Relaxed structures: V4AlS8

Shear strain was applied to V4AlS8 between [001] and [110]. The strain is the decrease of the right angle between them, in hundredths of a radian. Indices refer to the conventional cell of the ordered crystal (F-43m). Only the atoms relaxed in the strained cells.

V4AlS8 (F-43m), spin-polarized, relaxed in PBE (VASP):
{"group": "F-43m", "cell": {"a": 9.714}, "sites": [["Al", "4a", 0, 0, 0], ["S", "16e", 0.1288, 0.1288, 0.6288], ["S", "16e", 0.1353, 0.1353, 0.1353], ["V", "16e", 0.1061, 0.1061, 0.3939]]}

V4AlS8 (F-43m), +1.12% shear strain between [001] and [110], spin-polarized, relaxed in PBE (VASP):
{"group": "Cm", "cell": {"a": 11.835, "b": 6.869, "c": 6.869, "beta": 124.84}, "sites": [["Al", "2a", 0, 0, 0.9986], ["S", "2a", 0.3645, 0.5, 0.1352], ["S", "2a", 0.3649, 0.5, 0.5944], ["S", "2a", 0.3706, 0, 0.6289], ["S", "2a", 0.3719, 0, 0.1152], ["S", "4b", 0.1287, 0.2425, 0.6283], ["S", "4b", 0.1353, 0.2706, 0.135], ["V", "2a", 0.106, 0.5, 0.8184], ["V", "2a", 0.1061, 0.5, 0.3942], ["V", "4b", 0.3939, 0.2121, 0.3943]]}

V4AlS8 (F-43m), +2.25% shear strain between [001] and [110], spin-polarized, relaxed in PBE (VASP):
{"group": "Cm", "cell": {"a": 11.772, "b": 6.869, "c": 6.87, "beta": 124.4}, "sites": [["Al", "2a", 0, 0, 0.998], ["S", "2a", 0.3642, 0.5, 0.1351], ["S", "2a", 0.3653, 0.5, 0.5949], ["S", "2a", 0.37, 0, 0.6291], ["S", "2a", 0.3725, 0, 0.1166], ["S", "4b", 0.1287, 0.2425, 0.6278], ["S", "4b", 0.1353, 0.2706, 0.1345], ["V", "2a", 0.1057, 0.5, 0.8179], ["V", "2a", 0.1065, 0.5, 0.3944], ["V", "4b", 0.3939, 0.2121, 0.3948]]}

V4AlS8 (F-43m), +3.38% shear strain between [001] and [110], spin-polarized, relaxed in PBE (VASP):
{"group": "Cm", "cell": {"a": 11.708, "b": 6.869, "c": 6.87, "beta": 123.97}, "sites": [["Al", "2a", 0.0001, 0, 0.997], ["S", "2a", 0.364, 0.5, 0.135], ["S", "2a", 0.3656, 0.5, 0.5952], ["S", "2a", 0.3694, 0, 0.6292], ["S", "2a", 0.3731, 0, 0.1181], ["S", "4b", 0.1287, 0.2426, 0.6273], ["S", "4b", 0.1353, 0.2705, 0.1341], ["V", "2a", 0.1055, 0.5, 0.8179], ["V", "2a", 0.1067, 0.5, 0.3946], ["V", "4b", 0.3938, 0.2122, 0.3951]]}
